Trigonal CoAu5Ga2Bi2 from first principles

This crystal was built from CoAu5In2Bi2 (P3m1; itself made from Au3In2 by substitution) by replacing In by Ga.

How was it computed?
Structure relaxed by r2SCAN in the program VASP. Relaxed separately: PBEsol (VASP) and the machine-learned potential MACE-MPA-0.

Computing times, on virtual CPUs of a shared Intel Xeon server
Method | k-points | One run
r2SCAN (VASP) | 8×8×3 | not given
r2SCAN (GPAW) | 8×8×3 | 13 min on 8 CPUs
PBEsol (VASP) | 8×8×3 | not given
mBEEF (VASP) | 8×8×3 | not given
MACE-MPA-0 | n/a | under 1 s on 1 CPU
One run is the wall time to compute the 10-atom cell from scratch, at fixed geometry with those k-points, plus any analysis of its bands, orbitals and charges, which differs between methods.

The properties listed below are for a state with no moment on Co. The density of states is a broadened average over interpolated bands, and can be 20% or more from the value at the Fermi level itself. The k-mesh alone can make changes of about 3% in the density of states, so its trend here is hardly resolved.

Where are the atoms?
The crystal is trigonal (P3m1). Its primitive cell in extended XYZ format, in Å:
10
Lattice="4.3126 0 0 -2.1563 3.7348 0 0 0 13.1781" pbc="T T T"
Co 0 0 11.523
Ga 2.156 1.245 5.357
Ga 0 0 8.987
Au 0 0 5.054
Au 2.156 1.245 0.94
Au 0 2.49 12.786
Au 2.156 1.245 8.044
Au 0 2.49 6.607
Bi 0 0 2.201
Bi 2.156 1.245 10.981

What does the calculation predict?
Method | Formation energy (eV/atom) | Volume per atom (Å³) | Bulk modulus (GPa) | Density of states at E_F (states/eV per atom)
r2SCAN | 0.081 | 21.23 | n/a | 0.44
PBEsol | 0.038 | 20.38 | n/a | 0.44
MACE-MPA-0 | 0.014 | 21.56 | 65 | n/a

It has no band gap in r2SCAN.

What is known of its stability?
At 0 K, MACE-MPA-0 finds no imaginary vibration in a supercell of 40 atoms. In r2SCAN it is unstable against its elements.